Cubic CsZn2 from first principles

This crystal was built from CsBi2 (Fd-3m) by replacing Bi by Zn.

Structure relaxed by PBE in the program VASP. Relaxed separately: the machine-learned potential MACE-MPA-0, r2SCAN (VASP) and PBE+D3(BJ) (Quantum ESPRESSO).

Computing times, on virtual CPUs of a shared server
Method | k-points | One run
PBE (VASP) | 6×6×6 | not given
PBE+D3(BJ) (Quantum ESPRESSO) | 6×6×6 | 73 s on 2 CPUs
r2SCAN (VASP) | 6×6×6 | not given
MACE-MPA-0 | n/a | under 1 s on 1 CPU
One run is the wall time to compute the 6-atom cell from scratch, at fixed geometry with those k-points, plus any analysis of its bands, orbitals and charges, which differs between methods.

A machine-learned potential finds that this structure, once disturbed, distorts and gains at least 117 meV per atom. The density of states is a broadened average over interpolated bands, and can be 20% or more from the value at the Fermi level itself. PBE: This metal's shear constants change too much with the k-mesh or smearing to give.

{"space_group": "Fd-3m (No. 227, origin choice 1)", "abc_angstrom": [9.116, 9.116, 9.116], "angles": [90, 90, 90], "sites": [["Cs", "8b", 0, 0, 0.5], ["Zn", "16c", 0.125, 0.125, 0.125]]}

Formation energy (eV/atom): PBE gives 0.229, MACE-MPA-0 gives 0.242
Volume per atom (Å³): PBE gives 31.57, MACE-MPA-0 gives 31.02, r2SCAN gives 29.93, PBE+D3(BJ) gives 29.54
Bulk modulus (GPa): PBE gives 13, MACE-MPA-0 gives 10
Density of states at E_F (states/eV per atom): PBE gives 0.73, r2SCAN gives 0.69, PBE+D3(BJ) gives 0.71
Highest phonon at Γ (cm⁻¹): PBE gives 83, MACE-MPA-0 gives 68

It has no band gap in PBE, and the states at the Fermi level are mainly Zn p.

At 0 K, PBE finds it unstable, with imaginary vibration at the zone centre (down to 51i cm⁻¹). In PBE it is unstable against its elements.